Relaxed structures: PaPt3

Films of PaPt3 with (0001) faces were cut to different thicknesses. Each has the bulk's composition, and bare surfaces. The in-plane lattice was held at the bulk's, and all atoms relaxed.

PaPt3 (P63/mmc), relaxed in r2SCAN:
{"group": "P6_3/mmc", "cell": {"a": 5.715, "c": 5.088}, "sites": [["Pa", "2d", "1/3", "2/3", 0.75], ["Pt", "6h", 0.1653, 0.3307, 0.25]]}

PaPt3 (P63/mmc), relaxed in PBEsol:
{"group": "P6_3/mmc", "cell": {"a": 5.683, "c": 5.029}, "sites": [["Pa", "2d", "1/3", "2/3", 0.75], ["Pt", "6h", 0.1653, 0.3306, 0.25]]}

The (0001) surface of PaPt3 (P63/mmc), 5.0 Å film, relaxed in r2SCAN:
8
Lattice="5.7147 0 0 -2.8573 4.9491 0 0 0 15.5145" pbc="T T F"
Pt 1.438 0.83 6.446
Pt 4.277 0.83 6.446
Pt 2.857 3.289 6.446
Pa 0 3.299 6.734
Pa 2.857 1.65 8.781
Pt 0 1.66 9.069
Pt -1.42 4.119 9.069
Pt 1.42 4.119 9.069

The (0001) surface of PaPt3 (P63/mmc), 5.0 Å film, relaxed in PBEsol:
8
Lattice="5.6829 0 0 -2.8414 4.9215 0 0 0 15.5145" pbc="T T F"
Pt 1.433 0.828 6.512
Pt 4.249 0.828 6.512
Pt 2.841 3.266 6.512
Pa 0 3.281 6.667
Pa 2.841 1.641 8.847
Pt 0 1.655 9.002
Pt -1.408 4.094 9.002
Pt 1.408 4.094 9.002

The (0001) surface of PaPt3 (P63/mmc), 7.5 Å film, relaxed in r2SCAN:
12
Lattice="5.7147 0 0 -2.8573 4.9491 0 0 0 18.029" pbc="T T F"
Pa 0 3.299 6.548
Pt 1.44 0.831 6.567
Pt 4.275 0.831 6.567
Pt 2.857 3.286 6.567
Pt 0 1.645 9.015
Pa 2.857 1.65 9.015
Pt -1.433 4.127 9.015
Pt 1.433 4.127 9.015
Pt 1.44 0.831 11.462
Pt 4.275 0.831 11.462
Pa 0 3.299 11.481
Pt 2.857 3.286 11.462

The (0001) surface of PaPt3 (P63/mmc), 7.5 Å film, relaxed in PBEsol:
12
Lattice="5.6829 0 0 -2.8414 4.9215 0 0 0 18.029" pbc="T T F"
Pt 1.431 0.826 6.604
Pt 4.252 0.826 6.604
Pa 0 3.281 6.559
Pt 2.841 3.269 6.604
Pt 0 1.634 9.015
Pa 2.841 1.641 9.015
Pt -1.426 4.105 9.015
Pt 1.426 4.105 9.015
Pt 1.431 0.826 11.426
Pt 4.252 0.826 11.426
Pt 2.841 3.269 11.426
Pa 0 3.281 11.47

The (0001) surface of PaPt3 (P63/mmc), 10.1 Å film, relaxed in r2SCAN:
16
Lattice="5.7147 0 0 -2.8573 4.9491 0 0 0 20.5436" pbc="T T F"
Pa 0 3.299 6.527
Pt 1.434 0.828 6.557
Pt 4.281 0.828 6.557
Pt 2.857 3.293 6.557
Pt 0 1.645 9.025
Pa 2.857 1.65 8.98
Pt -1.433 4.126 9.025
Pt 1.433 4.126 9.025
Pt 1.425 0.823 11.518
Pt 4.29 0.823 11.518
Pt 2.857 3.304 11.518
Pa 0 3.299 11.563
Pa 2.857 1.65 14.016
Pt 0 1.656 13.987
Pt -1.423 4.121 13.987
Pt 1.423 4.121 13.987

The (0001) surface of PaPt3 (P63/mmc), 10.1 Å film, relaxed in PBEsol:
16
Lattice="5.6829 0 0 -2.8414 4.9215 0 0 0 20.5436" pbc="T T F"
Pt 1.427 0.824 6.609
Pt 4.256 0.824 6.609
Pa 0 3.281 6.553
Pt 2.841 3.274 6.609
Pt 0 1.634 9.037
Pa 2.841 1.641 9.007
Pt -1.426 4.104 9.037
Pt 1.426 4.104 9.037
Pt 1.415 0.817 11.506
Pt 4.268 0.817 11.506
Pa 0 3.281 11.536
Pt 2.841 3.287 11.506
Pt 0 1.647 13.935
Pt -1.415 4.098 13.935
Pt 1.415 4.098 13.935
Pa 2.841 1.641 13.991
